Relaxed structures: TiAl3

In TiAl3, one Al atom in 27 (site 1 of 2) was replaced by Co, Sb or Au. All runs used one cell of 36 atoms, in which the atoms and the lattice relaxed.

Co substituting for Al (site 1 of 2) in TiAl3 (I4/mmm), 1 in 27, spin-polarized, relaxed in r2SCAN:
{"group": "I4/mmm", "cell": {"a": 11.467, "c": 8.522}, "sites": [["Al", "4d", 0, 0.5, 0.25], ["Al", "8h", 0.1656, 0.1656, 0], ["Al", "8j", 0, 0.3335, 0.5], ["Al", "16k", 0.1665, 0.3335, 0.25], ["Al", "16n", 0, 0.1642, 0.2548], ["Co", "2b", 0, 0, 0.5], ["Ti", "2a", 0, 0, 0], ["Ti", "8h", 0.1673, 0.1673, 0.5], ["Ti", "8i", 0, 0.3329, 0]]}

Co substituting for Al (site 1 of 2) in TiAl3 (I4/mmm), 1 in 27, spin-polarized, relaxed in PBEsol:
{"group": "I4/mmm", "cell": {"a": 11.442, "c": 8.491}, "sites": [["Al", "4d", 0, 0.5, 0.25], ["Al", "8h", 0.1654, 0.1654, 0], ["Al", "8j", 0, 0.3337, 0.5], ["Al", "16k", 0.1665, 0.3335, 0.25], ["Al", "16n", 0, 0.1637, 0.257], ["Co", "2b", 0, 0, 0.5], ["Ti", "2a", 0, 0, 0], ["Ti", "8h", 0.1674, 0.1674, 0.5], ["Ti", "8i", 0, 0.3327, 0]]}

Co substituting for Al (site 1 of 2) in TiAl3 (I4/mmm), 1 in 27, spin-polarized, relaxed in HSE06:
{"group": "I4/mmm", "cell": {"a": 11.456, "c": 8.565}, "sites": [["Al", "4d", 0, 0.5, 0.25], ["Al", "8h", 0.1657, 0.1657, 0], ["Al", "8j", 0, 0.3334, 0.5], ["Al", "16k", 0.1665, 0.3335, 0.25], ["Al", "16n", 0, 0.1648, 0.254], ["Co", "2b", 0, 0, 0.5], ["Ti", "2a", 0, 0, 0], ["Ti", "8h", 0.1677, 0.1677, 0.5], ["Ti", "8i", 0, 0.333, 0]]}

Sb substituting for Al (site 1 of 2) in TiAl3 (I4/mmm), 1 in 27, relaxed in r2SCAN:
{"group": "I4/mmm", "cell": {"a": 11.499, "c": 8.627}, "sites": [["Al", "4d", 0, 0.5, 0.25], ["Al", "8h", 0.1675, 0.1675, 0.5], ["Al", "8i", 0, 0.3337, 0], ["Al", "16k", 0.1667, 0.3333, 0.25], ["Al", "16n", 0, 0.1696, 0.2584], ["Sb", "2a", 0, 0, 0], ["Ti", "2b", 0, 0, 0.5], ["Ti", "8h", 0.1663, 0.1663, 0], ["Ti", "8j", 0, 0.3342, 0.5]]}

Sb substituting for Al (site 1 of 2) in TiAl3 (I4/mmm), 1 in 27, relaxed in PBEsol:
{"group": "I4/mmm", "cell": {"a": 11.472, "c": 8.616}, "sites": [["Al", "4d", 0, 0.5, 0.25], ["Al", "8h", 0.1676, 0.1676, 0], ["Al", "8j", 0, 0.3336, 0.5], ["Al", "16k", 0.1667, 0.3333, 0.25], ["Al", "16n", 0, 0.1694, 0.2417], ["Sb", "2b", 0, 0, 0.5], ["Ti", "2a", 0, 0, 0], ["Ti", "8h", 0.1662, 0.1662, 0.5], ["Ti", "8i", 0, 0.3341, 0]]}

Sb substituting for Al (site 1 of 2) in TiAl3 (I4/mmm), 1 in 27, relaxed in HSE06:
{"group": "I4/mmm", "cell": {"a": 11.479, "c": 8.657}, "sites": [["Al", "4d", 0, 0.5, 0.25], ["Al", "8h", 0.1675, 0.1675, 0], ["Al", "8j", 0, 0.3336, 0.5], ["Al", "16k", 0.1667, 0.3333, 0.25], ["Al", "16n", 0, 0.1694, 0.2416], ["Sb", "2b", 0, 0, 0.5], ["Ti", "2a", 0, 0, 0], ["Ti", "8h", 0.1662, 0.1662, 0.5], ["Ti", "8i", 0, 0.3342, 0]]}

Au substituting for Al (site 1 of 2) in TiAl3 (I4/mmm), 1 in 27, relaxed in r2SCAN:
{"group": "I4/mmm", "cell": {"a": 11.516, "c": 8.546}, "sites": [["Al", "4d", 0, 0.5, 0.25], ["Al", "8h", 0.1642, 0.1642, 0], ["Al", "8j", 0, 0.3325, 0.5], ["Al", "16k", 0.1664, 0.3336, 0.25], ["Al", "16n", 0, 0.1665, 0.2539], ["Au", "2b", 0, 0, 0.5], ["Ti", "2a", 0, 0, 0], ["Ti", "8h", 0.1723, 0.1723, 0.5], ["Ti", "8i", 0, 0.3339, 0]]}

Au substituting for Al (site 1 of 2) in TiAl3 (I4/mmm), 1 in 27, relaxed in PBEsol:
{"group": "I4/mmm", "cell": {"a": 11.492, "c": 8.53}, "sites": [["Al", "4d", 0, 0.5, 0.25], ["Al", "8h", 0.164, 0.164, 0.5], ["Al", "8i", 0, 0.3327, 0], ["Al", "16k", 0.1664, 0.3336, 0.25], ["Al", "16n", 0, 0.1662, 0.2454], ["Au", "2a", 0, 0, 0], ["Ti", "2b", 0, 0, 0.5], ["Ti", "8h", 0.1725, 0.1725, 0], ["Ti", "8j", 0, 0.3337, 0.5]]}

Au substituting for Al (site 1 of 2) in TiAl3 (I4/mmm), 1 in 27, relaxed in HSE06:
{"group": "I4/mmm", "cell": {"a": 11.497, "c": 8.584}, "sites": [["Al", "4d", 0, 0.5, 0.25], ["Al", "8h", 0.1638, 0.1638, 0.5], ["Al", "8i", 0, 0.3324, 0], ["Al", "16k", 0.1664, 0.3336, 0.25], ["Al", "16n", 0, 0.1664, 0.2452], ["Au", "2a", 0, 0, 0], ["Ti", "2b", 0, 0, 0.5], ["Ti", "8h", 0.173, 0.173, 0], ["Ti", "8j", 0, 0.3339, 0.5]]}
